Relaxed structures: Zn5S4Te

A uniaxial stress strained Zn5S4Te along [1-100]. Positive strain is tensile. The atoms and the rest of the lattice relaxed, so that the only stress is the imposed one.

Zn5S4Te (P3m1), relaxed in HSE06:
{"group": "P3m1", "cell": {"a": 3.936, "c": 32.284}, "sites": [["S", "1a", 0, 0, 0.0734], ["S", "1a", 0, 0, 0.2649], ["S", "1a", 0, 0, 0.4564], ["S", "1b", "1/3", "2/3", 0.1691], ["S", "1b", "1/3", "2/3", 0.3606], ["S", "1b", "1/3", "2/3", 0.5521], ["S", "1b", "1/3", "2/3", 0.765], ["S", "1b", "1/3", "2/3", 0.9777], ["Te", "1a", 0, 0, 0.6569], ["Te", "1a", 0, 0, 0.8696], ["Zn", "1a", 0, 0, 0.0003], ["Zn", "1a", 0, 0, 0.1918], ["Zn", "1a", 0, 0, 0.3833], ["Zn", "1a", 0, 0, 0.5747], ["Zn", "1a", 0, 0, 0.7874], ["Zn", "1b", "1/3", "2/3", 0.0961], ["Zn", "1b", "1/3", "2/3", 0.2876], ["Zn", "1b", "1/3", "2/3", 0.4791], ["Zn", "1b", "1/3", "2/3", 0.6927], ["Zn", "1b", "1/3", "2/3", 0.9055]]}

Zn5S4Te (P3m1), relaxed in HSE12s:
{"group": "P3m1", "cell": {"a": 3.938, "c": 32.287}, "sites": [["S", "1a", 0, 0, 0.0735], ["S", "1a", 0, 0, 0.2649], ["S", "1a", 0, 0, 0.4563], ["S", "1b", "1/3", "2/3", 0.1692], ["S", "1b", "1/3", "2/3", 0.3606], ["S", "1b", "1/3", "2/3", 0.552], ["S", "1b", "1/3", "2/3", 0.765], ["S", "1b", "1/3", "2/3", 0.9778], ["Te", "1a", 0, 0, 0.6568], ["Te", "1a", 0, 0, 0.8697], ["Zn", "1a", 0, 0, 0.0004], ["Zn", "1a", 0, 0, 0.1919], ["Zn", "1a", 0, 0, 0.3833], ["Zn", "1a", 0, 0, 0.5745], ["Zn", "1a", 0, 0, 0.7874], ["Zn", "1b", "1/3", "2/3", 0.0962], ["Zn", "1b", "1/3", "2/3", 0.2876], ["Zn", "1b", "1/3", "2/3", 0.479], ["Zn", "1b", "1/3", "2/3", 0.6927], ["Zn", "1b", "1/3", "2/3", 0.9056]]}

Zn5S4Te (P3m1), -1% uniaxial strain along [1-100], relaxed in HSE06:
{"group": "Cm", "cell": {"a": 6.75, "b": 3.951, "c": 32.341, "beta": 90.03}, "sites": [["S", "2a", 0.3345, 0, 0.9776], ["S", "2a", 0.3349, 0, 0.1691], ["S", "2a", 0.3352, 0, 0.7649], ["S", "2a", 0.3353, 0, 0.3605], ["S", "2a", 0.3358, 0, 0.5521], ["S", "2a", 0.4977, 0.5, 0.0733], ["S", "2a", 0.4981, 0.5, 0.2648], ["S", "2a", 0.4985, 0.5, 0.4563], ["Te", "2a", 0.4975, 0.5, 0.8695], ["Te", "2a", 0.498, 0.5, 0.6568], ["Zn", "2a", 0.0001, 0, 0.1919], ["Zn", "2a", 0.0004, 0, 0.7875], ["Zn", "2a", 0.0005, 0, 0.3834], ["Zn", "2a", 0.001, 0, 0.5748], ["Zn", "2a", 0.3327, 0, 0.0962], ["Zn", "2a", 0.3331, 0, 0.2877], ["Zn", "2a", 0.3332, 0, 0.9056], ["Zn", "2a", 0.3334, 0, 0.4792], ["Zn", "2a", 0.3337, 0, 0.6928], ["Zn", "2a", 0.4997, 0.5, 0.0004]]}

Zn5S4Te (P3m1), -1% uniaxial strain along [1-100], relaxed in PBEsol:
{"group": "Cm", "cell": {"a": 6.659, "b": 3.898, "c": 31.974, "beta": 90.04}, "sites": [["S", "2a", 0.3348, 0, 0.9777], ["S", "2a", 0.3351, 0, 0.1691], ["S", "2a", 0.3353, 0, 0.3605], ["S", "2a", 0.3353, 0, 0.7649], ["S", "2a", 0.3358, 0, 0.552], ["S", "2a", 0.4978, 0.5, 0.0733], ["S", "2a", 0.498, 0.5, 0.2648], ["S", "2a", 0.4982, 0.5, 0.4562], ["Te", "2a", 0.4975, 0.5, 0.8693], ["Te", "2a", 0.4977, 0.5, 0.6565], ["Zn", "2a", 0.0002, 0, 0.1919], ["Zn", "2a", 0.0004, 0, 0.3834], ["Zn", "2a", 0.0004, 0, 0.7875], ["Zn", "2a", 0.0009, 0, 0.5747], ["Zn", "2a", 0.3328, 0, 0.0962], ["Zn", "2a", 0.333, 0, 0.2877], ["Zn", "2a", 0.3333, 0, 0.4791], ["Zn", "2a", 0.3333, 0, 0.9059], ["Zn", "2a", 0.3335, 0, 0.6931], ["Zn", "2a", 0.4999, 0.5, 0.0005]]}

Zn5S4Te (P3m1), -1% uniaxial strain along [1-100], relaxed in r2SCAN:
{"group": "Cm", "cell": {"a": 6.707, "b": 3.927, "c": 32.163, "beta": 90.03}, "sites": [["S", "2a", 0.3346, 0, 0.9776], ["S", "2a", 0.335, 0, 0.169], ["S", "2a", 0.3352, 0, 0.7648], ["S", "2a", 0.3353, 0, 0.3605], ["S", "2a", 0.3358, 0, 0.552], ["S", "2a", 0.4977, 0.5, 0.0733], ["S", "2a", 0.4981, 0.5, 0.2648], ["S", "2a", 0.4984, 0.5, 0.4562], ["Te", "2a", 0.4975, 0.5, 0.8695], ["Te", "2a", 0.4979, 0.5, 0.6567], ["Zn", "2a", 0.0002, 0, 0.1919], ["Zn", "2a", 0.0004, 0, 0.7876], ["Zn", "2a", 0.0005, 0, 0.3834], ["Zn", "2a", 0.001, 0, 0.5748], ["Zn", "2a", 0.3327, 0, 0.0962], ["Zn", "2a", 0.333, 0, 0.2877], ["Zn", "2a", 0.3332, 0, 0.9057], ["Zn", "2a", 0.3334, 0, 0.4792], ["Zn", "2a", 0.3336, 0, 0.6929], ["Zn", "2a", 0.4998, 0.5, 0.0004]]}

Zn5S4Te (P3m1), -1% uniaxial strain along [1-100], relaxed in HSE12s:
{"group": "Cm", "cell": {"a": 6.753, "b": 3.953, "c": 32.345, "beta": 90.03}, "sites": [["S", "2a", 0.3344, 0, 0.9778], ["S", "2a", 0.3349, 0, 0.1691], ["S", "2a", 0.3351, 0, 0.7649], ["S", "2a", 0.3353, 0, 0.3605], ["S", "2a", 0.3358, 0, 0.552], ["S", "2a", 0.4977, 0.5, 0.0734], ["S", "2a", 0.4982, 0.5, 0.2648], ["S", "2a", 0.4986, 0.5, 0.4562], ["Te", "2a", 0.4975, 0.5, 0.8696], ["Te", "2a", 0.4981, 0.5, 0.6567], ["Zn", "2a", 0.0001, 0, 0.1919], ["Zn", "2a", 0.0003, 0, 0.7875], ["Zn", "2a", 0.0005, 0, 0.3833], ["Zn", "2a", 0.001, 0, 0.5746], ["Zn", "2a", 0.3327, 0, 0.0962], ["Zn", "2a", 0.3331, 0, 0.2876], ["Zn", "2a", 0.3332, 0, 0.9057], ["Zn", "2a", 0.3335, 0, 0.4791], ["Zn", "2a", 0.3338, 0, 0.6928], ["Zn", "2a", 0.4996, 0.5, 0.0005]]}

Zn5S4Te (P3m1), -2% uniaxial strain along [1-100], relaxed in HSE06:
{"group": "Cm", "cell": {"a": 6.681, "b": 3.967, "c": 32.394, "beta": 90.06}, "sites": [["S", "2a", 0.3354, 0, 0.9775], ["S", "2a", 0.3365, 0, 0.169], ["S", "2a", 0.3371, 0, 0.7648], ["S", "2a", 0.3377, 0, 0.3605], ["S", "2a", 0.3388, 0, 0.552], ["S", "2a", 0.495, 0.5, 0.0732], ["S", "2a", 0.4962, 0.5, 0.2647], ["S", "2a", 0.4973, 0.5, 0.4562], ["Te", "2a", 0.4944, 0.5, 0.8694], ["Te", "2a", 0.496, 0.5, 0.6567], ["Zn", "2a", 0.0001, 0, 0.192], ["Zn", "2a", 0.0008, 0, 0.7876], ["Zn", "2a", 0.0012, 0, 0.3835], ["Zn", "2a", 0.0025, 0, 0.5749], ["Zn", "2a", 0.3317, 0, 0.0962], ["Zn", "2a", 0.3326, 0, 0.9056], ["Zn", "2a", 0.3329, 0, 0.2877], ["Zn", "2a", 0.334, 0, 0.4793], ["Zn", "2a", 0.3342, 0, 0.6929], ["Zn", "2a", 0.4989, 0.5, 0.0005]]}

Zn5S4Te (P3m1), -2% uniaxial strain along [1-100], relaxed in PBEsol:
{"group": "Cm", "cell": {"a": 6.591, "b": 3.915, "c": 32.033, "beta": 90.08}, "sites": [["S", "2a", 0.3353, 0, 0.9776], ["S", "2a", 0.3367, 0, 0.169], ["S", "2a", 0.3376, 0, 0.7648], ["S", "2a", 0.3381, 0, 0.3604], ["S", "2a", 0.3396, 0, 0.5519], ["S", "2a", 0.4946, 0.5, 0.0733], ["S", "2a", 0.496, 0.5, 0.2647], ["S", "2a", 0.4972, 0.5, 0.4561], ["Te", "2a", 0.4936, 0.5, 0.8692], ["Te", "2a", 0.4954, 0.5, 0.6564], ["Zn", "2a", 0.0001, 0, 0.192], ["Zn", "2a", 0.001, 0, 0.7877], ["Zn", "2a", 0.0015, 0, 0.3834], ["Zn", "2a", 0.0031, 0, 0.5747], ["Zn", "2a", 0.3316, 0, 0.0963], ["Zn", "2a", 0.3321, 0, 0.906], ["Zn", "2a", 0.3329, 0, 0.2877], ["Zn", "2a", 0.334, 0, 0.6932], ["Zn", "2a", 0.3342, 0, 0.4791], ["Zn", "2a", 0.4987, 0.5, 0.0006]]}

Zn5S4Te (P3m1), -2% uniaxial strain along [1-100], relaxed in r2SCAN:
{"group": "Cm", "cell": {"a": 6.639, "b": 3.943, "c": 32.213, "beta": 90.07}, "sites": [["S", "2a", 0.3353, 0, 0.9775], ["S", "2a", 0.3366, 0, 0.1689], ["S", "2a", 0.3373, 0, 0.7648], ["S", "2a", 0.3379, 0, 0.3604], ["S", "2a", 0.3392, 0, 0.5519], ["S", "2a", 0.4948, 0.5, 0.0732], ["S", "2a", 0.4961, 0.5, 0.2647], ["S", "2a", 0.4973, 0.5, 0.4562], ["Te", "2a", 0.4941, 0.5, 0.8694], ["Te", "2a", 0.4959, 0.5, 0.6567], ["Zn", "2a", 0.0001, 0, 0.192], ["Zn", "2a", 0.0008, 0, 0.7877], ["Zn", "2a", 0.0014, 0, 0.3835], ["Zn", "2a", 0.0027, 0, 0.5749], ["Zn", "2a", 0.3316, 0, 0.0963], ["Zn", "2a", 0.3323, 0, 0.9058], ["Zn", "2a", 0.3329, 0, 0.2877], ["Zn", "2a", 0.3341, 0, 0.4792], ["Zn", "2a", 0.3342, 0, 0.6931], ["Zn", "2a", 0.4988, 0.5, 0.0005]]}

Zn5S4Te (P3m1), -2% uniaxial strain along [1-100], relaxed in HSE12s:
{"group": "Cm", "cell": {"a": 6.684, "b": 3.969, "c": 32.399, "beta": 90.06}, "sites": [["S", "2a", 0.3354, 0, 0.9777], ["S", "2a", 0.3365, 0, 0.169], ["S", "2a", 0.3371, 0, 0.7648], ["S", "2a", 0.3375, 0, 0.3605], ["S", "2a", 0.3387, 0, 0.5519], ["S", "2a", 0.4952, 0.5, 0.0733], ["S", "2a", 0.4962, 0.5, 0.2647], ["S", "2a", 0.4972, 0.5, 0.4562], ["Te", "2a", 0.4946, 0.5, 0.8695], ["Te", "2a", 0.4961, 0.5, 0.6566], ["Zn", "2a", 0, 0, 0.192], ["Zn", "2a", 0.0007, 0, 0.7876], ["Zn", "2a", 0.0011, 0, 0.3834], ["Zn", "2a", 0.0023, 0, 0.5747], ["Zn", "2a", 0.3319, 0, 0.0963], ["Zn", "2a", 0.3328, 0, 0.9057], ["Zn", "2a", 0.3329, 0, 0.2877], ["Zn", "2a", 0.3339, 0, 0.4791], ["Zn", "2a", 0.3343, 0, 0.6929], ["Zn", "2a", 0.499, 0.5, 0.0006]]}

Zn5S4Te (P3m1), -3% uniaxial strain along [1-100], relaxed in HSE06:
{"group": "Cm", "cell": {"a": 6.613, "b": 3.984, "c": 32.443, "beta": 90.11}, "sites": [["S", "2a", 0.3362, 0, 0.9774], ["S", "2a", 0.3382, 0, 0.1689], ["S", "2a", 0.3392, 0, 0.7648], ["S", "2a", 0.3403, 0, 0.3604], ["S", "2a", 0.3422, 0, 0.552], ["S", "2a", 0.4921, 0.5, 0.0731], ["S", "2a", 0.4942, 0.5, 0.2646], ["S", "2a", 0.4961, 0.5, 0.4562], ["Te", "2a", 0.491, 0.5, 0.8693], ["Te", "2a", 0.4938, 0.5, 0.6566], ["Zn", "2a", 0, 0, 0.1921], ["Zn", "2a", 0.0011, 0, 0.7877], ["Zn", "2a", 0.0021, 0, 0.3836], ["Zn", "2a", 0.0041, 0, 0.575], ["Zn", "2a", 0.3307, 0, 0.0963], ["Zn", "2a", 0.3319, 0, 0.9057], ["Zn", "2a", 0.3328, 0, 0.2878], ["Zn", "2a", 0.3347, 0, 0.4793], ["Zn", "2a", 0.3347, 0, 0.693], ["Zn", "2a", 0.498, 0.5, 0.0005]]}

Zn5S4Te (P3m1), -3% uniaxial strain along [1-100], relaxed in PBEsol:
{"group": "Cm", "cell": {"a": 6.524, "b": 3.932, "c": 32.094, "beta": 90.14}, "sites": [["S", "2a", 0.3357, 0, 0.9776], ["S", "2a", 0.3385, 0, 0.1689], ["S", "2a", 0.3398, 0, 0.7648], ["S", "2a", 0.3413, 0, 0.3603], ["S", "2a", 0.3438, 0, 0.5518], ["S", "2a", 0.4911, 0.5, 0.0732], ["S", "2a", 0.494, 0.5, 0.2646], ["S", "2a", 0.4965, 0.5, 0.456], ["Te", "2a", 0.4891, 0.5, 0.8691], ["Te", "2a", 0.4929, 0.5, 0.6562], ["Zn", "2a", 0.0015, 0, 0.7878], ["Zn", "2a", 0.0028, 0, 0.3835], ["Zn", "2a", 0.0055, 0, 0.5746], ["Zn", "2a", 0.3301, 0, 0.0965], ["Zn", "2a", 0.3305, 0, 0.9062], ["Zn", "2a", 0.3331, 0, 0.2878], ["Zn", "2a", 0.3346, 0, 0.6934], ["Zn", "2a", 0.3355, 0, 0.4791], ["Zn", "2a", 0.4972, 0.5, 0.0008], ["Zn", "2a", 0.5, 0.5, 0.1921]]}

Zn5S4Te (P3m1), -3% uniaxial strain along [1-100], relaxed in r2SCAN:
{"group": "Cm", "cell": {"a": 6.572, "b": 3.96, "c": 32.259, "beta": 90.12}, "sites": [["S", "2a", 0.3361, 0, 0.9774], ["S", "2a", 0.3384, 0, 0.1689], ["S", "2a", 0.3394, 0, 0.7647], ["S", "2a", 0.3407, 0, 0.3604], ["S", "2a", 0.3428, 0, 0.5519], ["S", "2a", 0.4916, 0.5, 0.0731], ["S", "2a", 0.494, 0.5, 0.2646], ["S", "2a", 0.4961, 0.5, 0.4561], ["Te", "2a", 0.4904, 0.5, 0.8693], ["Te", "2a", 0.4936, 0.5, 0.6565], ["Zn", "2a", 0, 0, 0.1921], ["Zn", "2a", 0.0012, 0, 0.7877], ["Zn", "2a", 0.0024, 0, 0.3836], ["Zn", "2a", 0.0046, 0, 0.575], ["Zn", "2a", 0.3304, 0, 0.0963], ["Zn", "2a", 0.3315, 0, 0.9059], ["Zn", "2a", 0.3328, 0, 0.2878], ["Zn", "2a", 0.3346, 0, 0.6931], ["Zn", "2a", 0.3349, 0, 0.4793], ["Zn", "2a", 0.4977, 0.5, 0.0006]]}

Zn5S4Te (P3m1), -3% uniaxial strain along [1-100], relaxed in HSE12s:
{"group": "Cm", "cell": {"a": 6.616, "b": 3.986, "c": 32.449, "beta": 90.1}, "sites": [["S", "2a", 0.3364, 0, 0.9776], ["S", "2a", 0.3382, 0, 0.169], ["S", "2a", 0.3391, 0, 0.7648], ["S", "2a", 0.34, 0, 0.3604], ["S", "2a", 0.3418, 0, 0.5518], ["S", "2a", 0.4924, 0.5, 0.0732], ["S", "2a", 0.4942, 0.5, 0.2647], ["S", "2a", 0.4959, 0.5, 0.4561], ["Te", "2a", 0.4914, 0.5, 0.8694], ["Te", "2a", 0.4939, 0.5, 0.6565], ["Zn", "2a", 0.0011, 0, 0.7877], ["Zn", "2a", 0.0018, 0, 0.3835], ["Zn", "2a", 0.0037, 0, 0.5748], ["Zn", "2a", 0.331, 0, 0.0964], ["Zn", "2a", 0.3323, 0, 0.9058], ["Zn", "2a", 0.3328, 0, 0.2878], ["Zn", "2a", 0.3345, 0, 0.4792], ["Zn", "2a", 0.3348, 0, 0.693], ["Zn", "2a", 0.4982, 0.5, 0.0006], ["Zn", "2a", 0.5, 0.5, 0.1921]]}

Zn5S4Te (P3m1), -3% uniaxial strain along [1-100], other dimensions held, relaxed in HSE06:
{"group": "Cm", "cell": {"a": 6.613, "b": 3.936, "c": 32.286, "beta": 90.0}, "sites": [["S", "2a", 0.3357, 0, 0.9775], ["S", "2a", 0.337, 0, 0.1689], ["S", "2a", 0.3378, 0, 0.7648], ["S", "2a", 0.3383, 0, 0.3604], ["S", "2a", 0.3397, 0, 0.5519], ["S", "2a", 0.4944, 0.5, 0.0732], ["S", "2a", 0.4957, 0.5, 0.2646], ["S", "2a", 0.497, 0.5, 0.4561], ["Te", "2a", 0.4938, 0.5, 0.8692], ["Te", "2a", 0.4956, 0.5, 0.6564], ["Zn", "2a", 0.0008, 0, 0.7877], ["Zn", "2a", 0.0012, 0, 0.3836], ["Zn", "2a", 0.0027, 0, 0.575], ["Zn", "2a", 0.3316, 0, 0.0963], ["Zn", "2a", 0.3324, 0, 0.9059], ["Zn", "2a", 0.3329, 0, 0.2878], ["Zn", "2a", 0.3341, 0, 0.4793], ["Zn", "2a", 0.3342, 0, 0.6931], ["Zn", "2a", 0.4986, 0.5, 0.0006], ["Zn", "2a", 0.4999, 0.5, 0.1921]]}

Zn5S4Te (P3m1), -3% uniaxial strain along [1-100], other dimensions held, relaxed in PBEsol:
{"group": "Cm", "cell": {"a": 6.524, "b": 3.883, "c": 31.916, "beta": 90.0}, "sites": [["S", "2a", 0.3357, 0, 0.9776], ["S", "2a", 0.3374, 0, 0.1689], ["S", "2a", 0.3382, 0, 0.7648], ["S", "2a", 0.3388, 0, 0.3603], ["S", "2a", 0.3405, 0, 0.5517], ["S", "2a", 0.4941, 0.5, 0.0732], ["S", "2a", 0.4956, 0.5, 0.2646], ["S", "2a", 0.4969, 0.5, 0.456], ["Te", "2a", 0.4929, 0.5, 0.869], ["Te", "2a", 0.4948, 0.5, 0.6561], ["Zn", "2a", 0.0001, 0, 0.1921], ["Zn", "2a", 0.001, 0, 0.7877], ["Zn", "2a", 0.0015, 0, 0.3835], ["Zn", "2a", 0.0033, 0, 0.5747], ["Zn", "2a", 0.3314, 0, 0.0965], ["Zn", "2a", 0.3316, 0, 0.9063], ["Zn", "2a", 0.333, 0, 0.2878], ["Zn", "2a", 0.3337, 0, 0.6934], ["Zn", "2a", 0.3343, 0, 0.4792], ["Zn", "2a", 0.4984, 0.5, 0.0007]]}

Zn5S4Te (P3m1), -3% uniaxial strain along [1-100], other dimensions held, relaxed in r2SCAN:
{"group": "Cm", "cell": {"a": 6.572, "b": 3.911, "c": 32.106, "beta": 90.0}, "sites": [["S", "2a", 0.3356, 0, 0.9775], ["S", "2a", 0.3371, 0, 0.1689], ["S", "2a", 0.3378, 0, 0.7647], ["S", "2a", 0.3386, 0, 0.3603], ["S", "2a", 0.34, 0, 0.5518], ["S", "2a", 0.4942, 0.5, 0.0731], ["S", "2a", 0.4957, 0.5, 0.2646], ["S", "2a", 0.497, 0.5, 0.4561], ["Te", "2a", 0.4935, 0.5, 0.8692], ["Te", "2a", 0.4955, 0.5, 0.6564], ["Zn", "2a", 0.0007, 0, 0.7878], ["Zn", "2a", 0.0014, 0, 0.3836], ["Zn", "2a", 0.0029, 0, 0.575], ["Zn", "2a", 0.3315, 0, 0.0964], ["Zn", "2a", 0.3321, 0, 0.906], ["Zn", "2a", 0.333, 0, 0.2878], ["Zn", "2a", 0.3341, 0, 0.6932], ["Zn", "2a", 0.3342, 0, 0.4793], ["Zn", "2a", 0.4985, 0.5, 0.0006], ["Zn", "2a", 0.5, 0.5, 0.1921]]}

Zn5S4Te (P3m1), -3% uniaxial strain along [1-100], other dimensions held, relaxed in HSE12s:
{"group": "Cm", "cell": {"a": 6.616, "b": 3.938, "c": 32.287, "beta": 90.0}, "sites": [["S", "2a", 0.3357, 0, 0.9776], ["S", "2a", 0.337, 0, 0.169], ["S", "2a", 0.3377, 0, 0.7648], ["S", "2a", 0.3382, 0, 0.3604], ["S", "2a", 0.3395, 0, 0.5518], ["S", "2a", 0.4945, 0.5, 0.0733], ["S", "2a", 0.4958, 0.5, 0.2647], ["S", "2a", 0.4969, 0.5, 0.4561], ["Te", "2a", 0.4939, 0.5, 0.8692], ["Te", "2a", 0.4956, 0.5, 0.6564], ["Zn", "2a", 0.0007, 0, 0.7877], ["Zn", "2a", 0.0011, 0, 0.3835], ["Zn", "2a", 0.0025, 0, 0.5748], ["Zn", "2a", 0.3317, 0, 0.0964], ["Zn", "2a", 0.3325, 0, 0.9059], ["Zn", "2a", 0.3329, 0, 0.2878], ["Zn", "2a", 0.3341, 0, 0.4792], ["Zn", "2a", 0.3342, 0, 0.6931], ["Zn", "2a", 0.4987, 0.5, 0.0007], ["Zn", "2a", 0.4999, 0.5, 0.1921]]}
